Crystal record: Y6IrRhO14 (C2)

This crystal was modelled from Y3IrO7 (C2221) by replacing 50% of the Ir by Rh in an ordered pattern.

We optimised the atoms and lattice with plane-wave PBEsol in VASP, keeping the symmetry. For comparison we relaxed it with the machine-learned potential SevenNet-l3i5.

Computing times, on virtual CPUs of a shared Intel Xeon server
Method | k-points | One run
PBEsol (VASP) | 6×6×5 | not given
r2SCAN (VASP) | 6×6×5 | not given
mBEEF (VASP) | 6×6×5 | not given
HSE06 (VASP) | 3×3×3 | not given
SevenNet-l3i5 | n/a | 1.3 s on 1 CPU
PBEsol+DMFT (w2dynamics) | 6×6×6 | 23 min on 8 CPUs
One run is the wall time to compute the 22-atom cell from scratch, at fixed geometry with those k-points, plus any analysis of its bands, orbitals and charges, which differs between methods. DMFT's k-points and times are for primitive cells, which can have fewer atoms, and one run covers its bands and all the iterations of its loop.

The relaxed crystal lies within 0.1 Å of the higher symmetry C2/m. In a test of crystals so near a higher symmetry, about one in twenty had stopped over 1 meV per atom short of its minimum. The density of states is a broadened average over interpolated bands, and can be 20% or more from the value at the Fermi level itself.

data_Y6IrRhO14
_symmetry_space_group_name_H-M 'C2'
_symmetry_Int_Tables_number 5
_cell_length_a 10.365
_cell_length_b 7.345
_cell_length_c 7.314
_cell_angle_alpha 90
_cell_angle_beta 90.27
_cell_angle_gamma 90
loop_
_atom_site_label
_atom_site_fract_x
_atom_site_fract_y
_atom_site_fract_z
O1 0.1312 0.9998 0.2482
O2 0.0677 0.5002 0.2496
O3 0.3637 0.4999 0.2466
O4 0.3763 0.2026 0.4731
O5 0.3764 0.803 0.0297
O6 0.3767 0.1985 0.0292
O7 0.1237 0.2977 0.5265
Y1 0 0.9995 0.5
Y2 0 0.9968 0
Y3 0.2328 0.7338 0.2546
Y4 0.2323 0.2661 0.2542
Rh1 0 0.5002 0.5
Ir1 0 0.5001 0

Property | PBEsol | SevenNet-l3i5
Formation energy (eV/atom) | −2.776 | −2.628
Volume per atom (Å³) | 12.65 | 13.37
Bulk modulus (GPa) | n/a | 138
Density of states within 0.4 eV of E_F (states/eV per atom) | 0.58 | n/a

It has no band gap in PBEsol, and the states at the Fermi level are mainly O p, Ir d and Rh d. Dynamical mean-field theory (PBEsol+DMFT in w2dynamics; U = 4.5 eV and J = 0.67 eV on Rh d; a static U of 8 eV on O p) describes the paramagnet at 600 K. Such results depend on U and J, and some true Mott insulators stay metals. The paramagnet is a Fermi liquid. It has a mass enhancement of 1.0 and no large unscreened d moment.

At 0 K, SevenNet-l3i5 finds no imaginary vibration at the zone centre.